Trigonal WTaRh3Al7 from first principles

WTaRh3Al7 was built from WMoPt3Al7 (P312; itself made from WAl5 by substitution) by replacing Pt by Rh, then replacing Mo by Ta.

Structure relaxed by PBE in the program VASP. Relaxed separately: the machine-learned potential PET-OMAD-S and r2SCAN (VASP).

Computing times, on virtual CPUs of a shared server
Method | k-points | Work | Runs | Total CPU time
PBE (VASP) | 8×8×4 | 4 cells of 12 atoms, relaxed | 19 | 2.3 h
r2SCAN (VASP) | 8×8×4 | 2 cells of 12 atoms, relaxed | 14 | 47 min
PET-OMAD-S | n/a | 4 cells of 12 atoms, relaxed, some with phonons and elastic constants | 129 | 3.8 min
This crystal was computed as one of a series. A total includes any relaxation, mostly from another method's geometry, and further runs for band edges, spin states, other properties or references, whose cells and meshes can differ.

Property | Method and value
Formation energy (eV/atom) | PBE gives −0.361, PET-OMAD-S gives −0.382, r2SCAN gives −0.385
Volume per atom (Å³) | PBE gives 15.26, PET-OMAD-S gives 14.80, r2SCAN gives 14.93
Bulk modulus (GPa) | PET-OMAD-S gives 159

It has no band gap in PBE.

At 0 K, PET-OMAD-S finds no imaginary vibration in a supercell of 48 atoms.

data_WTaRh3Al7
_symmetry_space_group_name_H-M 'P312'
_symmetry_Int_Tables_number 149
_cell_length_a 4.949
_cell_length_b 4.949
_cell_length_c 8.635
_cell_angle_alpha 90
_cell_angle_beta 90
_cell_angle_gamma 120
loop_
_atom_site_label
_atom_site_fract_x
_atom_site_fract_y
_atom_site_fract_z
Al1 0 0 0
Al2 0.3388 0.0003 0.2632
Ta1 0.3333 0.6667 0
W1 0.6667 0.3333 0.5
Rh1 0 0 0.5
Rh2 0.3333 0.6667 0.5
Rh3 0.6667 0.3333 0